Relaxed structures: PtMn

In PtMn, every Mn atom was replaced by V or Fe. Each began in the structure of PtMn, and the atoms and the lattice relaxed within its symmetry.

PtMn (P4/mmm), spin-polarized, relaxed in AM05 (VASP) (doubtful: the run may have ended in a false, metastable or unconverged electronic or spin state):
{"group": "P4/mmm", "cell": {"a": 2.734, "c": 3.695}, "sites": [["Mn", "1a", 0, 0, 0], ["Pt", "1d", 0.5, 0.5, 0.5]]}

PtV (P4/mmm), relaxed in AM05 (VASP):
{"group": "P4/mmm", "cell": {"a": 2.663, "c": 3.859}, "sites": [["Pt", "1d", 0.5, 0.5, 0.5], ["V", "1a", 0, 0, 0]]}

PtFe (P4/mmm), spin-polarized, not the ground state, relaxed in AM05 (VASP):
{"group": "P4/mmm", "cell": {"a": 2.692, "c": 3.652}, "sites": [["Fe", "1a", 0, 0, 0], ["Pt", "1d", 0.5, 0.5, 0.5]]}

PtV (P4/mmm), held on the lattice of PtMn, relaxed in AM05 (VASP):
{"group": "P4/mmm", "cell": {"a": 2.734, "c": 3.695}, "sites": [["Pt", "1d", 0.5, 0.5, 0.5], ["V", "1a", 0, 0, 0]]}

PtV (P4/mmm), held on the lattice of PtMn, relaxed in LAK (VASP) (doubtful: it relaxed to a cell whose proportions differ from the given one's by over 8%):
{"group": "P4/mmm", "cell": {"a": 2.919, "c": 3.634}, "sites": [["Pt", "1d", 0.5, 0.5, 0.5], ["V", "1a", 0, 0, 0]]}
